Relaxed structures: WCo3

Biaxial strain was applied to WCo3 in the (0001) plane. Positive strain is tensile. The atoms and the rest of the lattice relaxed, so that the only stress is the imposed one.

WCo3 (P63/mmc), spin-polarized, relaxed in PBEsol:
{"group": "P6_3/mmc", "cell": {"a": 5.046, "c": 4.045}, "sites": [["Co", "6h", 0.1618, 0.3235, 0.25], ["W", "2d", "1/3", "2/3", 0.75]]}

WCo3 (P63/mmc), spin-polarized, relaxed in HSE06 (doubtful):
{"group": "P6_3/mmc", "cell": {"a": 5.04, "c": 4.196}, "sites": [["Co", "6h", 0.1638, 0.3275, 0.25], ["W", "2d", "1/3", "2/3", 0.75]]}

WCo3 (P63/mmc), spin-polarized, relaxed in HSEsol (doubtful):
{"group": "P6_3/mmc", "cell": {"a": 4.993, "c": 4.148}, "sites": [["Co", "6h", 0.1635, 0.327, 0.25], ["W", "2d", "1/3", "2/3", 0.75]]}

WCo3 (P63/mmc), -2.4% biaxial strain in the (0001) plane, spin-polarized, relaxed in PBEsol:
{"group": "P6_3/mmc", "cell": {"a": 4.925, "c": 4.103}, "sites": [["Co", "6h", 0.1619, 0.3237, 0.25], ["W", "2d", "1/3", "2/3", 0.75]]}

WCo3 (P63/mmc), -2.4% biaxial strain in the (0001) plane, spin-polarized, relaxed in r2SCAN (doubtful):
{"group": "P6_3/mmc", "cell": {"a": 4.931, "c": 4.17}, "sites": [["Co", "6h", 0.1628, 0.3255, 0.25], ["W", "2d", "1/3", "2/3", 0.75]]}

WCo3 (P63/mmc), -2.4% biaxial strain in the (0001) plane, spin-polarized, relaxed in HSE06 (doubtful):
{"group": "P6_3/mmc", "cell": {"a": 4.919, "c": 4.239}, "sites": [["Co", "6h", 0.1636, 0.3273, 0.25], ["W", "2d", "1/3", "2/3", 0.75]]}

WCo3 (P63/mmc), -2.4% biaxial strain in the (0001) plane, spin-polarized, relaxed in HSEsol (doubtful):
{"group": "P6_3/mmc", "cell": {"a": 4.874, "c": 4.194}, "sites": [["Co", "6h", 0.1634, 0.3268, 0.25], ["W", "2d", "1/3", "2/3", 0.75]]}

WCo3 (P63/mmc), -1.2% biaxial strain in the (0001) plane, spin-polarized, relaxed in PBEsol:
{"group": "P6_3/mmc", "cell": {"a": 4.986, "c": 4.073}, "sites": [["Co", "6h", 0.1618, 0.3236, 0.25], ["W", "2d", "1/3", "2/3", 0.75]]}

WCo3 (P63/mmc), -1.2% biaxial strain in the (0001) plane, spin-polarized, relaxed in r2SCAN (doubtful):
{"group": "P6_3/mmc", "cell": {"a": 4.992, "c": 4.14}, "sites": [["Co", "6h", 0.1628, 0.3256, 0.25], ["W", "2d", "1/3", "2/3", 0.75]]}

WCo3 (P63/mmc), -1.2% biaxial strain in the (0001) plane, spin-polarized, relaxed in HSE06 (doubtful):
{"group": "P6_3/mmc", "cell": {"a": 4.979, "c": 4.217}, "sites": [["Co", "6h", 0.1637, 0.3274, 0.25], ["W", "2d", "1/3", "2/3", 0.75]]}

WCo3 (P63/mmc), -1.2% biaxial strain in the (0001) plane, spin-polarized, relaxed in HSEsol (doubtful):
{"group": "P6_3/mmc", "cell": {"a": 4.934, "c": 4.171}, "sites": [["Co", "6h", 0.1634, 0.3268, 0.25], ["W", "2d", "1/3", "2/3", 0.75]]}

WCo3 (P63/mmc), +1.2% biaxial strain in the (0001) plane, spin-polarized, relaxed in PBEsol:
{"group": "P6_3/mmc", "cell": {"a": 5.107, "c": 4.016}, "sites": [["Co", "6h", 0.1618, 0.3235, 0.25], ["W", "2d", "1/3", "2/3", 0.75]]}

WCo3 (P63/mmc), +1.2% biaxial strain in the (0001) plane, spin-polarized, relaxed in r2SCAN (doubtful):
{"group": "P6_3/mmc", "cell": {"a": 5.113, "c": 4.08}, "sites": [["Co", "6h", 0.163, 0.326, 0.25], ["W", "2d", "1/3", "2/3", 0.75]]}

WCo3 (P63/mmc), +1.2% biaxial strain in the (0001) plane, spin-polarized, relaxed in HSE06 (doubtful):
{"group": "P6_3/mmc", "cell": {"a": 5.1, "c": 4.181}, "sites": [["Co", "6h", 0.1637, 0.3273, 0.25], ["W", "2d", "1/3", "2/3", 0.75]]}

WCo3 (P63/mmc), +1.2% biaxial strain in the (0001) plane, spin-polarized, relaxed in HSEsol (doubtful):
{"group": "P6_3/mmc", "cell": {"a": 5.053, "c": 4.125}, "sites": [["Co", "6h", 0.1636, 0.3271, 0.25], ["W", "2d", "1/3", "2/3", 0.75]]}

WCo3 (P63/mmc), +2.4% biaxial strain in the (0001) plane, spin-polarized, relaxed in PBEsol:
{"group": "P6_3/mmc", "cell": {"a": 5.167, "c": 3.987}, "sites": [["Co", "6h", 0.1618, 0.3236, 0.25], ["W", "2d", "1/3", "2/3", 0.75]]}

WCo3 (P63/mmc), +2.4% biaxial strain in the (0001) plane, spin-polarized, relaxed in r2SCAN (doubtful):
{"group": "P6_3/mmc", "cell": {"a": 5.174, "c": 4.05}, "sites": [["Co", "6h", 0.1632, 0.3264, 0.25], ["W", "2d", "1/3", "2/3", 0.75]]}

WCo3 (P63/mmc), +2.4% biaxial strain in the (0001) plane, spin-polarized, relaxed in HSE06 (doubtful):
{"group": "P6_3/mmc", "cell": {"a": 5.16, "c": 4.15}, "sites": [["Co", "6h", 0.1638, 0.3275, 0.25], ["W", "2d", "1/3", "2/3", 0.75]]}

WCo3 (P63/mmc), +2.4% biaxial strain in the (0001) plane, spin-polarized, relaxed in HSEsol (doubtful):
{"group": "P6_3/mmc", "cell": {"a": 5.113, "c": 4.101}, "sites": [["Co", "6h", 0.1637, 0.3273, 0.25], ["W", "2d", "1/3", "2/3", 0.75]]}

WCo3 (P63/mmc), +2.4% biaxial strain in the (0001) plane, other dimensions held, spin-polarized, relaxed in PBEsol:
{"group": "P6_3/mmc", "cell": {"a": 5.167, "c": 4.045}, "sites": [["Co", "6h", 0.1621, 0.3241, 0.25], ["W", "2d", "1/3", "2/3", 0.75]]}

WCo3 (P63/mmc), +2.4% biaxial strain in the (0001) plane, other dimensions held, spin-polarized, relaxed in r2SCAN (doubtful):
{"group": "P6_3/mmc", "cell": {"a": 5.174, "c": 4.11}, "sites": [["Co", "6h", 0.1636, 0.3271, 0.25], ["W", "2d", "1/3", "2/3", 0.75]]}

WCo3 (P63/mmc), +2.4% biaxial strain in the (0001) plane, other dimensions held, spin-polarized, relaxed in HSE06 (doubtful):
{"group": "P6_3/mmc", "cell": {"a": 5.16, "c": 4.196}, "sites": [["Co", "6h", 0.166, 0.332, 0.25], ["W", "2d", "1/3", "2/3", 0.75]]}

WCo3 (P63/mmc), +2.4% biaxial strain in the (0001) plane, other dimensions held, spin-polarized, relaxed in HSEsol (doubtful):
{"group": "P6_3/mmc", "cell": {"a": 5.113, "c": 4.148}, "sites": [["Co", "6h", 0.1638, 0.3276, 0.25], ["W", "2d", "1/3", "2/3", 0.75]]}
